Relaxed structures: TiTa5Al2C4

In TiTa5Al2C4, one Ti atom in 4 was replaced by Mg, Nb or Hf. All runs used one cell of 48 atoms, in which the atoms and the lattice relaxed.

TiTa5Al2C4 (P3m1), relaxed in HISS:
{"group": "P3m1", "cell": {"a": 3.08, "c": 18.898}, "sites": [["Al", "1b", "1/3", "2/3", 0.2487], ["Al", "1b", "1/3", "2/3", 0.7534], ["C", "1a", 0, 0, 0.0671], ["C", "1a", 0, 0, 0.4323], ["C", "1c", "2/3", "1/3", 0.5696], ["C", "1c", "2/3", "1/3", 0.9274], ["Ta", "1a", 0, 0, 0.6357], ["Ta", "1b", "1/3", "2/3", 0.5015], ["Ta", "1b", "1/3", "2/3", 0.9984], ["Ta", "1c", "2/3", "1/3", 0.1303], ["Ta", "1c", "2/3", "1/3", 0.3657], ["Ti", "1a", 0, 0, 0.8699]]}

Mg substituting for Ti in TiTa5Al2C4 (P3m1), 1 in 4, relaxed in r2SCAN:
{"group": "P3m1", "cell": {"a": 6.203, "c": 19.067}, "sites": [["Al", "1c", "2/3", "1/3", 0.2464], ["Al", "1c", "2/3", "1/3", 0.7509], ["Al", "3d", 0.1666, 0.3332, 0.7511], ["Al", "3d", 0.1694, 0.3388, 0.2494], ["C", "1a", 0, 0, 0.5689], ["C", "1a", 0, 0, 0.9313], ["C", "1b", "1/3", "2/3", 0.071], ["C", "1b", "1/3", "2/3", 0.4316], ["C", "3d", 0, 0.5, 0.5689], ["C", "3d", 0.0006, 0.5003, 0.9315], ["C", "3d", 0.3334, 0.1667, 0.4316], ["C", "3d", 0.3409, 0.1704, 0.069], ["Mg", "1a", 0, 0, 0.1356], ["Ta", "1a", 0, 0, 0.3658], ["Ta", "1b", "1/3", "2/3", 0.6352], ["Ta", "1b", "1/3", "2/3", 0.8679], ["Ta", "1c", "2/3", "1/3", 0.5], ["Ta", "1c", "2/3", "1/3", 0.9962], ["Ta", "3d", 0.1664, 0.3329, 0.0009], ["Ta", "3d", 0.1665, 0.3331, 0.4998], ["Ta", "3d", 0.3325, 0.1662, 0.8685], ["Ta", "3d", 0.333, 0.1665, 0.6352], ["Ta", "3d", 0.5004, 0.0008, 0.3661], ["Ti", "3d", 0.502, 0.0039, 0.1278]]}

Mg substituting for Ti in TiTa5Al2C4 (P3m1), 1 in 4, relaxed in PBEsol:
{"group": "P3m1", "cell": {"a": 6.177, "c": 18.978}, "sites": [["Al", "1c", "2/3", "1/3", 0.2459], ["Al", "1c", "2/3", "1/3", 0.7511], ["Al", "3d", 0.1664, 0.3328, 0.7512], ["Al", "3d", 0.1698, 0.3396, 0.2492], ["C", "1a", 0, 0, 0.5689], ["C", "1a", 0, 0, 0.9315], ["C", "1b", "1/3", "2/3", 0.0712], ["C", "1b", "1/3", "2/3", 0.4314], ["C", "3d", 0, 0.5, 0.569], ["C", "3d", 0.0007, 0.5003, 0.9315], ["C", "3d", 0.3333, 0.1667, 0.4313], ["C", "3d", 0.3407, 0.1704, 0.0693], ["Mg", "1a", 0, 0, 0.1357], ["Ta", "1a", 0, 0, 0.366], ["Ta", "1b", "1/3", "2/3", 0.6349], ["Ta", "1b", "1/3", "2/3", 0.8683], ["Ta", "1c", "2/3", "1/3", 0.4999], ["Ta", "1c", "2/3", "1/3", 0.9966], ["Ta", "3d", 0.1666, 0.3332, 0.0009], ["Ta", "3d", 0.1666, 0.3333, 0.4998], ["Ta", "3d", 0.3325, 0.1662, 0.8689], ["Ta", "3d", 0.333, 0.1665, 0.6348], ["Ta", "3d", 0.5004, 0.0009, 0.3662], ["Ti", "3d", 0.502, 0.004, 0.1274]]}

Mg substituting for Ti in TiTa5Al2C4 (P3m1), 1 in 4, relaxed in HSE06:
{"group": "P3m1", "cell": {"a": 6.189, "c": 19.022}, "sites": [["Al", "1c", "2/3", "1/3", 0.2461], ["Al", "1c", "2/3", "1/3", 0.7509], ["Al", "3d", 0.1665, 0.333, 0.7512], ["Al", "3d", 0.1691, 0.3382, 0.2493], ["C", "1a", 0, 0, 0.5686], ["C", "1a", 0, 0, 0.9315], ["C", "1b", "1/3", "2/3", 0.0715], ["C", "1b", "1/3", "2/3", 0.4316], ["C", "3d", 0, 0.5, 0.5686], ["C", "3d", 0.0006, 0.5003, 0.9318], ["C", "3d", 0.3335, 0.1667, 0.4316], ["C", "3d", 0.3417, 0.1708, 0.0693], ["Mg", "1a", 0, 0, 0.1354], ["Ta", "1a", 0, 0, 0.3658], ["Ta", "1b", "1/3", "2/3", 0.6349], ["Ta", "1b", "1/3", "2/3", 0.8682], ["Ta", "1c", "2/3", "1/3", 0.4998], ["Ta", "1c", "2/3", "1/3", 0.9959], ["Ta", "3d", 0.1664, 0.3328, 0.0011], ["Ta", "3d", 0.1665, 0.3331, 0.4996], ["Ta", "3d", 0.3323, 0.1662, 0.869], ["Ta", "3d", 0.333, 0.1665, 0.6349], ["Ta", "3d", 0.5004, 0.0008, 0.3661], ["Ti", "3d", 0.502, 0.0039, 0.1275]]}

Mg substituting for Ti in TiTa5Al2C4 (P3m1), 1 in 4, relaxed in HISS:
{"group": "P3m1", "cell": {"a": 6.167, "c": 18.985}, "sites": [["Al", "1c", "2/3", "1/3", 0.2461], ["Al", "1c", "2/3", "1/3", 0.7508], ["Al", "3d", 0.1663, 0.3326, 0.7511], ["Al", "3d", 0.1689, 0.3378, 0.2494], ["C", "1a", 0, 0, 0.5683], ["C", "1a", 0, 0, 0.9317], ["C", "1b", "1/3", "2/3", 0.0716], ["C", "1b", "1/3", "2/3", 0.4317], ["C", "3d", 0.0001, 0.5, 0.5684], ["C", "3d", 0.0007, 0.5003, 0.9321], ["C", "3d", 0.3335, 0.1668, 0.4318], ["C", "3d", 0.3422, 0.1711, 0.0692], ["Mg", "1a", 0, 0, 0.1351], ["Ta", "1a", 0, 0, 0.3658], ["Ta", "1b", "1/3", "2/3", 0.6349], ["Ta", "1b", "1/3", "2/3", 0.868], ["Ta", "1c", "2/3", "1/3", 0.4997], ["Ta", "1c", "2/3", "1/3", 0.9958], ["Ta", "3d", 0.1664, 0.3328, 0.0012], ["Ta", "3d", 0.1666, 0.3333, 0.4995], ["Ta", "3d", 0.3323, 0.1661, 0.869], ["Ta", "3d", 0.333, 0.1665, 0.6348], ["Ta", "3d", 0.5004, 0.0008, 0.3661], ["Ti", "3d", 0.5019, 0.0038, 0.1275]]}

Nb substituting for Ti in TiTa5Al2C4 (P3m1), 1 in 4, relaxed in r2SCAN:
{"group": "P3m1", "cell": {"a": 6.191, "c": 19.043}, "sites": [["Al", "1c", "2/3", "1/3", 0.2476], ["Al", "1c", "2/3", "1/3", 0.751], ["Al", "3d", 0.1664, 0.3328, 0.751], ["Al", "3d", 0.1698, 0.3397, 0.2475], ["C", "1a", 0, 0, 0.5681], ["C", "1a", 0, 0, 0.9324], ["C", "1b", "1/3", "2/3", 0.0711], ["C", "1b", "1/3", "2/3", 0.4308], ["C", "3d", 0, 0.5, 0.5681], ["C", "3d", 0.0004, 0.5002, 0.9322], ["C", "3d", 0.3329, 0.1664, 0.4307], ["C", "3d", 0.3364, 0.1682, 0.071], ["Nb", "1a", 0, 0, 0.1332], ["Ta", "1a", 0, 0, 0.3644], ["Ta", "1b", "1/3", "2/3", 0.6346], ["Ta", "1b", "1/3", "2/3", 0.8676], ["Ta", "1c", "2/3", "1/3", 0.0027], ["Ta", "1c", "2/3", "1/3", 0.4991], ["Ta", "3d", 0.1665, 0.333, 0.0014], ["Ta", "3d", 0.1667, 0.3333, 0.4991], ["Ta", "3d", 0.3332, 0.1666, 0.868], ["Ta", "3d", 0.3334, 0.1667, 0.6346], ["Ta", "3d", 0.5, 0, 0.3648], ["Ti", "3d", 0.0007, 0.5004, 0.1308]]}

Nb substituting for Ti in TiTa5Al2C4 (P3m1), 1 in 4, relaxed in PBEsol:
{"group": "P3m1", "cell": {"a": 6.165, "c": 18.951}, "sites": [["Al", "1c", "2/3", "1/3", 0.2471], ["Al", "1c", "2/3", "1/3", 0.7511], ["Al", "3d", 0.1665, 0.333, 0.7511], ["Al", "3d", 0.1696, 0.3392, 0.2472], ["C", "1a", 0, 0, 0.5682], ["C", "1a", 0, 0, 0.9325], ["C", "1b", "1/3", "2/3", 0.0715], ["C", "1b", "1/3", "2/3", 0.4305], ["C", "3d", 0, 0.5, 0.5682], ["C", "3d", 0.0003, 0.5001, 0.9323], ["C", "3d", 0.3329, 0.1665, 0.4304], ["C", "3d", 0.3363, 0.1682, 0.0713], ["Nb", "1a", 0, 0, 0.1328], ["Ta", "1a", 0, 0, 0.3646], ["Ta", "1b", "1/3", "2/3", 0.6343], ["Ta", "1b", "1/3", "2/3", 0.8682], ["Ta", "1c", "2/3", "1/3", 0.0025], ["Ta", "1c", "2/3", "1/3", 0.499], ["Ta", "3d", 0.1666, 0.3332, 0.0017], ["Ta", "3d", 0.1666, 0.3333, 0.499], ["Ta", "3d", 0.3331, 0.1666, 0.8685], ["Ta", "3d", 0.3334, 0.1667, 0.6342], ["Ta", "3d", 0.5, 0, 0.3649], ["Ti", "3d", 0.0006, 0.5003, 0.1305]]}

Nb substituting for Ti in TiTa5Al2C4 (P3m1), 1 in 4, relaxed in HSE06:
{"group": "P3m1", "cell": {"a": 6.176, "c": 18.997}, "sites": [["Al", "1c", "2/3", "1/3", 0.2475], ["Al", "1c", "2/3", "1/3", 0.751], ["Al", "3d", 0.1663, 0.3326, 0.7511], ["Al", "3d", 0.1699, 0.3398, 0.2472], ["C", "1a", 0, 0, 0.5678], ["C", "1a", 0, 0, 0.9328], ["C", "1b", "1/3", "2/3", 0.0715], ["C", "1b", "1/3", "2/3", 0.4307], ["C", "3d", 0.0001, 0.5, 0.5678], ["C", "3d", 0.0008, 0.5004, 0.9325], ["C", "3d", 0.3329, 0.1664, 0.4306], ["C", "3d", 0.3367, 0.1683, 0.0715], ["Nb", "1a", 0, 0, 0.1331], ["Ta", "1a", 0, 0, 0.3644], ["Ta", "1b", "1/3", "2/3", 0.6343], ["Ta", "1b", "1/3", "2/3", 0.8679], ["Ta", "1c", "2/3", "1/3", 0.0032], ["Ta", "1c", "2/3", "1/3", 0.4988], ["Ta", "3d", 0, 0.5, 0.3647], ["Ta", "3d", 0.1664, 0.3328, 0.0015], ["Ta", "3d", 0.1667, 0.3333, 0.4989], ["Ta", "3d", 0.3332, 0.1666, 0.8685], ["Ta", "3d", 0.3335, 0.1667, 0.6342], ["Ti", "3d", 0.0006, 0.5003, 0.1306]]}

Nb substituting for Ti in TiTa5Al2C4 (P3m1), 1 in 4, relaxed in HISS:
{"group": "P3m1", "cell": {"a": 6.153, "c": 18.96}, "sites": [["Al", "1c", "2/3", "1/3", 0.2477], ["Al", "1c", "2/3", "1/3", 0.7508], ["Al", "3d", 0.1662, 0.3324, 0.7509], ["Al", "3d", 0.1699, 0.3398, 0.2473], ["C", "1a", 0, 0, 0.5676], ["C", "1a", 0, 0, 0.9329], ["C", "1b", "1/3", "2/3", 0.0715], ["C", "1b", "1/3", "2/3", 0.4308], ["C", "3d", 0.0001, 0.5, 0.5676], ["C", "3d", 0.0011, 0.5005, 0.9328], ["C", "3d", 0.3329, 0.1665, 0.4308], ["C", "3d", 0.3371, 0.1686, 0.0714], ["Nb", "1a", 0, 0, 0.1333], ["Ta", "1a", 0, 0, 0.3646], ["Ta", "1b", "1/3", "2/3", 0.6342], ["Ta", "1b", "1/3", "2/3", 0.8676], ["Ta", "1c", "2/3", "1/3", 0.0037], ["Ta", "1c", "2/3", "1/3", 0.4988], ["Ta", "3d", 0.1663, 0.3327, 0.0014], ["Ta", "3d", 0.1668, 0.3335, 0.4988], ["Ta", "3d", 0.3332, 0.1666, 0.8683], ["Ta", "3d", 0.3335, 0.1668, 0.634], ["Ta", "3d", 0.5, 0, 0.3648], ["Ti", "3d", 0.0006, 0.5003, 0.1307]]}

Hf substituting for Ti in TiTa5Al2C4 (P3m1), 1 in 4, relaxed in r2SCAN:
{"group": "P3m1", "cell": {"a": 6.21, "c": 19.044}, "sites": [["Al", "1c", "2/3", "1/3", 0.247], ["Al", "1c", "2/3", "1/3", 0.751], ["Al", "3d", 0.1667, 0.3334, 0.751], ["Al", "3d", 0.1725, 0.3451, 0.2492], ["C", "1a", 0, 0, 0.5686], ["C", "1a", 0, 0, 0.9314], ["C", "1b", "1/3", "2/3", 0.0709], ["C", "1b", "1/3", "2/3", 0.4314], ["C", "3d", 0.0004, 0.5002, 0.9312], ["C", "3d", 0.3326, 0.1663, 0.4313], ["C", "3d", 0.3378, 0.1689, 0.0698], ["C", "3d", 0.5, 0.0001, 0.5686], ["Hf", "1a", 0, 0, 0.1344], ["Ta", "1a", 0, 0, 0.3645], ["Ta", "1b", "1/3", "2/3", 0.6347], ["Ta", "1b", "1/3", "2/3", 0.8683], ["Ta", "1c", "2/3", "1/3", 0.0002], ["Ta", "1c", "2/3", "1/3", 0.4997], ["Ta", "3d", 0.1665, 0.3331, 0.4995], ["Ta", "3d", 0.1671, 0.3341, 0.0003], ["Ta", "3d", 0.3332, 0.1666, 0.8683], ["Ta", "3d", 0.3333, 0.1666, 0.6348], ["Ta", "3d", 0.5003, 0.0006, 0.366], ["Ti", "3d", 0, 0.5, 0.1293]]}

Hf substituting for Ti in TiTa5Al2C4 (P3m1), 1 in 4, relaxed in PBEsol:
{"group": "P3m1", "cell": {"a": 6.183, "c": 18.955}, "sites": [["Al", "1c", "2/3", "1/3", 0.2466], ["Al", "1c", "2/3", "1/3", 0.7511], ["Al", "3d", 0.1667, 0.3333, 0.751], ["Al", "3d", 0.1722, 0.3444, 0.2488], ["C", "1a", 0, 0, 0.5687], ["C", "1a", 0, 0, 0.9316], ["C", "1b", "1/3", "2/3", 0.0712], ["C", "1b", "1/3", "2/3", 0.4311], ["C", "3d", 0.0003, 0.5002, 0.9313], ["C", "3d", 0.3326, 0.1663, 0.431], ["C", "3d", 0.338, 0.169, 0.07], ["C", "3d", 0.5, 0.0001, 0.5687], ["Hf", "1a", 0, 0, 0.1341], ["Ta", "1a", 0, 0, 0.3648], ["Ta", "1b", "1/3", "2/3", 0.6344], ["Ta", "1b", "1/3", "2/3", 0.8686], ["Ta", "1c", "2/3", "1/3", 0.0003], ["Ta", "1c", "2/3", "1/3", 0.4996], ["Ta", "3d", 0.1666, 0.3332, 0.4995], ["Ta", "3d", 0.1671, 0.3342, 0.0006], ["Ta", "3d", 0.3332, 0.1666, 0.8686], ["Ta", "3d", 0.3333, 0.1667, 0.6345], ["Ta", "3d", 0.5003, 0.0006, 0.3661], ["Ti", "3d", 0.5001, 0.0001, 0.1291]]}

Hf substituting for Ti in TiTa5Al2C4 (P3m1), 1 in 4, relaxed in HSE06:
{"group": "P3m1", "cell": {"a": 6.197, "c": 19.003}, "sites": [["Al", "1c", "2/3", "1/3", 0.2468], ["Al", "1c", "2/3", "1/3", 0.7511], ["Al", "3d", 0.1667, 0.3334, 0.751], ["Al", "3d", 0.1726, 0.3451, 0.2492], ["C", "1a", 0, 0, 0.5684], ["C", "1a", 0, 0, 0.9318], ["C", "1b", "1/3", "2/3", 0.0715], ["C", "1b", "1/3", "2/3", 0.4314], ["C", "3d", 0.0005, 0.5002, 0.9314], ["C", "3d", 0.3327, 0.1663, 0.4313], ["C", "3d", 0.3387, 0.1694, 0.0701], ["C", "3d", 0.5, 0, 0.5683], ["Hf", "1a", 0, 0, 0.1344], ["Ta", "1a", 0, 0, 0.3646], ["Ta", "1b", "1/3", "2/3", 0.6344], ["Ta", "1b", "1/3", "2/3", 0.8688], ["Ta", "1c", "2/3", "1/3", 0.4995], ["Ta", "1c", "2/3", "1/3", 0.9999], ["Ta", "3d", 0.1665, 0.333, 0.4993], ["Ta", "3d", 0.1671, 0.3342, 0.0004], ["Ta", "3d", 0.3331, 0.1666, 0.8688], ["Ta", "3d", 0.3333, 0.1667, 0.6346], ["Ta", "3d", 0.5003, 0.0006, 0.366], ["Ti", "3d", 0.5002, 0.0005, 0.1288]]}
